Relaxed structures: TiV3O8

Hydrostatic pressure was applied to TiV3O8. The atoms and the lattice relaxed at each pressure.

TiV3O8 (P2/m), spin-polarized, relaxed in PBEsol (GPAW):
{"group": "P2/m", "cell": {"a": 4.565, "b": 2.851, "c": 9.152, "beta": 90.33}, "sites": [["O", "2m", 0.2951, 0, 0.8505], ["O", "2m", 0.309, 0, 0.3457], ["O", "2n", 0.1983, 0.5, 0.601], ["O", "2n", 0.2055, 0.5, 0.099], ["Ti", "1c", 0, 0, 0.5], ["V", "1a", 0, 0, 0], ["V", "2n", 0.4976, 0.5, 0.2455]]}

TiV3O8 (P2/m), at 5 GPa, spin-polarized, relaxed in r2SCAN (VASP):
{"group": "P2/m", "cell": {"a": 4.523, "b": 2.854, "c": 9.082, "beta": 90.35}, "sites": [["O", "2m", 0.2961, 0, 0.8491], ["O", "2m", 0.3082, 0, 0.3457], ["O", "2n", 0.1994, 0.5, 0.6008], ["O", "2n", 0.2061, 0.5, 0.0987], ["Ti", "1c", 0, 0, 0.5], ["V", "1a", 0, 0, 0], ["V", "2n", 0.4972, 0.5, 0.2454]]}

TiV3O8 (P2/m), at 5 GPa, spin-polarized, relaxed in PBEsol (GPAW):
{"group": "P2/m", "cell": {"a": 4.53, "b": 2.837, "c": 9.084, "beta": 90.31}, "sites": [["O", "2m", 0.2942, 0, 0.8505], ["O", "2m", 0.3078, 0, 0.3462], ["O", "2n", 0.1994, 0.5, 0.6013], ["O", "2n", 0.2062, 0.5, 0.0991], ["Ti", "1c", 0, 0, 0.5], ["V", "1a", 0, 0, 0], ["V", "2n", 0.498, 0.5, 0.2459]]}

TiV3O8 (P2/m), at 10 GPa, spin-polarized, relaxed in r2SCAN (VASP):
{"group": "P2/m", "cell": {"a": 4.483, "b": 2.841, "c": 9.04, "beta": 90.33}, "sites": [["O", "2m", 0.2932, 0, 0.8483], ["O", "2m", 0.3052, 0, 0.3451], ["O", "2n", 0.2023, 0.5, 0.6001], ["O", "2n", 0.2087, 0.5, 0.0978], ["Ti", "1c", 0, 0, 0.5], ["V", "1a", 0, 0, 0], ["V", "2n", 0.4975, 0.5, 0.2456]]}

TiV3O8 (P2/m), at 10 GPa, spin-polarized, relaxed in PBEsol (GPAW):
{"group": "P2/m", "cell": {"a": 4.496, "b": 2.823, "c": 9.028, "beta": 90.3}, "sites": [["O", "2m", 0.293, 0, 0.8504], ["O", "2m", 0.3063, 0, 0.3463], ["O", "2n", 0.2008, 0.5, 0.6014], ["O", "2n", 0.2073, 0.5, 0.099], ["Ti", "1c", 0, 0, 0.5], ["V", "1a", 0, 0, 0], ["V", "2n", 0.4982, 0.5, 0.2461]]}

TiV3O8 (P2/m), at 15 GPa, spin-polarized, relaxed in r2SCAN (VASP):
{"group": "P2/m", "cell": {"a": 4.386, "b": 2.826, "c": 9.098, "beta": 90.32}, "sites": [["O", "2m", 0.2784, 0, 0.8417], ["O", "2m", 0.2891, 0, 0.3381], ["O", "2n", 0.2185, 0.5, 0.5932], ["O", "2n", 0.2227, 0.5, 0.0913], ["Ti", "1c", 0, 0, 0.5], ["V", "1a", 0, 0, 0], ["V", "2n", 0.4979, 0.5, 0.2456]]}

TiV3O8 (P2/m), at 15 GPa, spin-polarized, relaxed in PBEsol (GPAW):
{"group": "P2/m", "cell": {"a": 4.357, "b": 2.806, "c": 9.144, "beta": 90.29}, "sites": [["O", "2m", 0.2711, 0, 0.8406], ["O", "2m", 0.2824, 0, 0.3358], ["O", "2n", 0.2244, 0.5, 0.5911], ["O", "2n", 0.2285, 0.5, 0.0893], ["Ti", "1c", 0, 0, 0.5], ["V", "1a", 0, 0, 0], ["V", "2n", 0.4986, 0.5, 0.2461]]}
